Relaxed structures: In3GaAl2N6

In In3GaAl2N6, one N atom in 12 (site 2 of 6) was replaced by C, O or P. All runs used one cell of 24 atoms, in which the atoms and the lattice relaxed.

In3GaAl2N6 (P1), relaxed in r2SCAN (VASP):
24
Lattice="0.0062 -3.3118 5.3869 -0.0062 -3.3121 -5.3871 8.7385 1.656 0.01" pbc="T T T"
In 2.031 -3.312 -2.72
In 7.775 -3.312 -2.682
Al 4.814 -1.656 -2.661
N 6.585 -1.656 -2.12
N 4.064 -3.312 -1.984
N 1 -4.968 -1.9
N 1 -1.656 -1.9
Al 1.027 -4.968 -0.036
In 6.727 -4.968 0.023
Ga 3.839 -3.311 0.006
Al 1.027 -1.656 -0.036
In 6.727 -1.656 0.023
Ga 3.839 0.001 0.006
N 1.913 -3.312 0.491
N 1.913 0 0.491
N 7.974 -3.312 0.567
N 7.974 0 0.568
N 4.668 -4.967 0.793
N 4.668 -1.655 0.793
In 2.037 -3.312 2.667
In 7.782 -3.312 2.705
Al 4.82 -1.656 2.726
N 6.592 -1.656 3.267
N 4.07 -3.312 3.403

In3GaAl2N6 (started in P1), relaxed in PBEsol (VASP) (doubtful: it relaxed to a cell whose proportions differ from the given one's by over 8%):
{"group": "Cm", "cell": {"a": 17.439, "b": 3.31, "c": 5.383, "beta": 90.13}, "sites": [["Al", "2a", 0.2246, 0, 0.5047], ["Al", "2a", 0.4411, 0, 0.9937], ["Ga", "2a", 0.2802, 0.5, 0.0001], ["In", "2a", 0.055, 0.5, 0.5004], ["In", "2a", 0.1151, 0, 0.0028], ["In", "2a", 0.3837, 0.5, 0.4941], ["N", "2a", 0.0442, 0.5, 0.1042], ["N", "2a", 0.1228, 0, 0.6058], ["N", "2a", 0.233, 0, 0.145], ["N", "2a", 0.2676, 0.5, 0.6317], ["N", "2a", 0.3902, 0.5, 0.0912], ["N", "2a", 0.4427, 0, 0.6462]]}

C substituting for N (site 2 of 6) in In3GaAl2N6 (P1), 1 in 12, relaxed in r2SCAN (VASP):
24
Lattice="0.0197 -3.2866 5.4136 -0.0183 -3.2869 -5.4138 8.8353 1.6415 0.0309" pbc="T T T"
In 2.042 -3.295 -2.734
In 7.897 -3.286 -2.675
Al 4.8 -1.644 -2.7
C 6.632 -1.646 -2.113
N 4.071 -3.293 -1.993
N 1.016 -4.948 -1.9
N 1.026 -1.629 -1.906
Al 1.048 -4.935 -0.034
Ga 3.879 -3.278 0
Al 1.045 -1.641 -0.039
In 6.798 -1.646 0.033
Ga 3.875 -0.009 0.007
In 6.8 -4.931 0.088
N 1.943 -3.285 0.488
N 1.941 -0.003 0.504
N 8.089 -3.283 0.608
N 8.088 -0.007 0.603
N 4.699 -4.929 0.774
N 4.717 -1.644 0.828
In 2.083 -3.281 2.66
In 7.921 -3.29 2.744
Al 4.872 -1.643 2.752
N 6.669 -1.645 3.328
N 4.098 -3.281 3.425

C substituting for N (site 2 of 6) in In3GaAl2N6 (P1), 1 in 12, relaxed in PBEsol (VASP) (doubtful: it relaxed to a cell whose proportions differ from the given one's by over 8%):
24
Lattice="0.0196 -3.283 5.4099 -0.0183 -3.283 -5.4099 8.8143 1.6397 0.0308" pbc="T T T"
In 2.037 -3.291 -2.735
In 7.876 -3.281 -2.672
Al 4.788 -1.642 -2.701
C 6.623 -1.643 -2.107
N 4.057 -3.289 -1.987
N 1.013 -4.942 -1.902
N 1.024 -1.626 -1.908
Al 1.047 -4.929 -0.031
Ga 3.872 -3.274 -0.002
Al 1.044 -1.639 -0.035
In 6.78 -1.644 0.03
Ga 3.869 -0.01 0.004
In 6.783 -4.925 0.087
N 1.944 -3.281 0.491
N 1.943 -0.003 0.507
N 8.063 -3.279 0.611
N 8.062 -0.007 0.606
N 4.689 -4.924 0.766
N 4.703 -1.643 0.821
In 2.079 -3.277 2.656
In 7.899 -3.287 2.742
Al 4.859 -1.642 2.749
N 6.658 -1.642 3.331
N 4.085 -3.278 3.428

O substituting for N (site 2 of 6) in In3GaAl2N6 (P1), 1 in 12, relaxed in r2SCAN (VASP):
24
Lattice="0.01 -3.3052 5.4156 -0.0095 -3.3058 -5.416 8.7763 1.6521 0.0159" pbc="T T T"
In 2.043 -3.309 -2.74
In 7.844 -3.309 -2.71
Al 4.782 -1.654 -2.681
O 6.523 -1.655 -2.137
N 4.091 -3.304 -1.982
N 1.012 -4.959 -1.899
N 1.016 -1.653 -1.901
Al 1.041 -4.959 -0.034
In 6.751 -4.959 0.003
Ga 3.853 -3.306 0.016
Al 1.042 -1.653 -0.037
Ga 3.855 0.002 0.016
In 6.741 -1.655 0.088
N 1.924 -3.307 0.495
N 1.926 0 0.492
N 8.01 -3.312 0.565
N 8.01 0.002 0.562
N 4.691 -4.958 0.815
N 4.674 -1.652 0.811
In 2.063 -3.302 2.679
In 7.855 -3.302 2.709
Al 4.841 -1.651 2.744
N 6.633 -1.652 3.26
N 4.107 -3.306 3.435

O substituting for N (site 2 of 6) in In3GaAl2N6 (P1), 1 in 12, relaxed in PBEsol (VASP) (doubtful: it relaxed to a cell whose proportions differ from the given one's by over 8%):
24
Lattice="0.0094 -3.3034 5.4104 -0.0095 -3.304 -5.4108 8.7539 1.652 0.0154" pbc="T T T"
In 2.037 -3.307 -2.742
In 7.822 -3.309 -2.709
Al 4.766 -1.652 -2.68
O 6.516 -1.653 -2.13
N 4.076 -3.302 -1.976
N 1.008 -4.955 -1.902
N 1.015 -1.652 -1.904
Al 1.04 -4.956 -0.031
In 6.731 -4.956 0.005
Ga 3.846 -3.304 0.014
Al 1.042 -1.652 -0.034
Ga 3.847 0.001 0.014
In 6.723 -1.653 0.088
N 1.925 -3.305 0.498
N 1.927 0 0.493
N 7.982 -3.309 0.567
N 7.983 0.004 0.564
N 4.677 -4.955 0.807
N 4.662 -1.652 0.803
In 2.056 -3.3 2.673
In 7.833 -3.297 2.706
Al 4.824 -1.65 2.739
N 6.619 -1.65 3.263
N 4.092 -3.304 3.435

P substituting for N (site 2 of 6) in In3GaAl2N6 (P1), 1 in 12, relaxed in r2SCAN (VASP):
24
Lattice="0.0509 -3.3491 5.4461 -0.0481 -3.3519 -5.4478 8.9697 1.6715 0.0806" pbc="T T T"
In 2.019 -3.376 -2.751
Al 4.63 -1.683 -2.795
In 8.11 -3.461 -2.651
N 4.062 -3.363 -2.019
P 6.708 -1.676 -2.04
N 1.067 -5.059 -1.892
N 1.107 -1.641 -1.913
Al 1.078 -5.032 -0.024
Ga 3.92 -3.329 -0.013
Al 1.076 -1.669 -0.041
Ga 3.919 -0.03 0.007
In 6.936 -5.026 0.109
In 6.925 -1.683 0.347
N 1.971 -3.344 0.491
N 1.972 -0.007 0.512
N 8.247 0.006 0.647
N 4.736 -5.026 0.73
N 8.251 -3.364 0.664
N 4.751 -1.682 0.88
In 2.146 -3.317 2.673
In 8.178 -3.242 2.812
Al 4.956 -1.677 2.814
N 4.147 -3.347 3.443
N 6.783 -1.677 3.355

P substituting for N (site 2 of 6) in In3GaAl2N6 (P1), 1 in 12, relaxed in PBEsol (VASP) (doubtful: it relaxed to a cell whose proportions differ from the given one's by over 8%):
24
Lattice="0.0512 -3.3444 5.4426 -0.0484 -3.3466 -5.4439 8.9502 1.6691 0.0811" pbc="T T T"
In 2.014 -3.372 -2.753
Al 4.606 -1.681 -2.804
In 8.092 -3.456 -2.647
N 4.051 -3.357 -2.014
P 6.687 -1.673 -2.037
N 1.065 -5.052 -1.893
N 1.108 -1.639 -1.915
Al 1.079 -5.024 -0.019
Ga 3.916 -3.32 -0.016
Al 1.076 -1.667 -0.036
Ga 3.913 -0.031 0.001
In 6.919 -5.019 0.116
In 6.908 -1.682 0.348
N 1.974 -3.338 0.493
N 1.975 -0.007 0.514
N 4.726 -5.018 0.716
N 8.226 -3.359 0.669
N 8.222 0.006 0.652
N 4.74 -1.678 0.874
In 2.141 -3.312 2.668
In 8.162 -3.237 2.812
Al 4.945 -1.673 2.813
N 4.138 -3.342 3.444
N 6.775 -1.675 3.365
